Sc3LaO6 (R3)

This crystal was built from Sc3InO6 (R3; itself made from Sc2O3 by substitution) by replacing In by La.

PBE: plane-wave DFT (VASP), gave the structure
HSE06: hybrid DFT (VASP), at the PBE geometry
MACE-MPA-0: machine-learned potential, relaxed for itself

Computing times, on virtual CPUs of a shared server
Method | k-points | One run
PBE (VASP) | 6×6×6 | 4 min on 1 CPU
HSE06 (VASP) | 4×4×4 | 11 min on 16 CPUs
MACE-MPA-0 | n/a | under 1 s on 1 CPU
One run is the wall time to compute the 10-atom cell from scratch, at fixed geometry with those k-points, plus any analysis of its bands, orbitals and charges, which differs between methods.

The crystal is trigonal (R3). Its primitive cell in fractional coordinates:
a, b, c = 5.804, 5.804, 5.804 Å; α, β, γ = 57.4°, 57.4°, 57.4°
O 0.441 0.994 0.8097
O 0.259 0.5466 0.9218
O 0.9218 0.259 0.5466
O 0.994 0.8097 0.441
O 0.8097 0.441 0.994
O 0.5466 0.9218 0.259
Sc 0.8542 0.8542 0.8542
Sc 0.6419 0.6419 0.6419
Sc 0.1514 0.1514 0.1514
La 0.3804 0.3804 0.3804

La has 6 O at 2.33 to 2.65 Å; Sc has 6 O at 2.07 to 2.20 Å.

At 0 K, PBE finds no imaginary vibration at the zone centre.

Property | Method and value
Band gap (eV) | PBE gives 4.20, HSE06 gives 5.99
Formation energy (eV/atom) | PBE gives −3.490, MACE-MPA-0 gives −3.635
Volume per atom (Å³) | PBE gives 13.00, MACE-MPA-0 gives 13.00
Bulk modulus (GPa) | PBE gives 146, MACE-MPA-0 gives 136
Shear modulus (GPa) | PBE gives 67, MACE-MPA-0 gives 65
Debye temperature from elasticity (K) | PBE gives 534, MACE-MPA-0 gives 526

In PBE the gap is indirect; the valence edge is mainly O p; the conduction edge is mainly Sc d. PBE in the program GPAW has no result, as it didn't converge within the allowed steps. PBEsol in the program GPAW has no result, as it didn't converge within the allowed steps.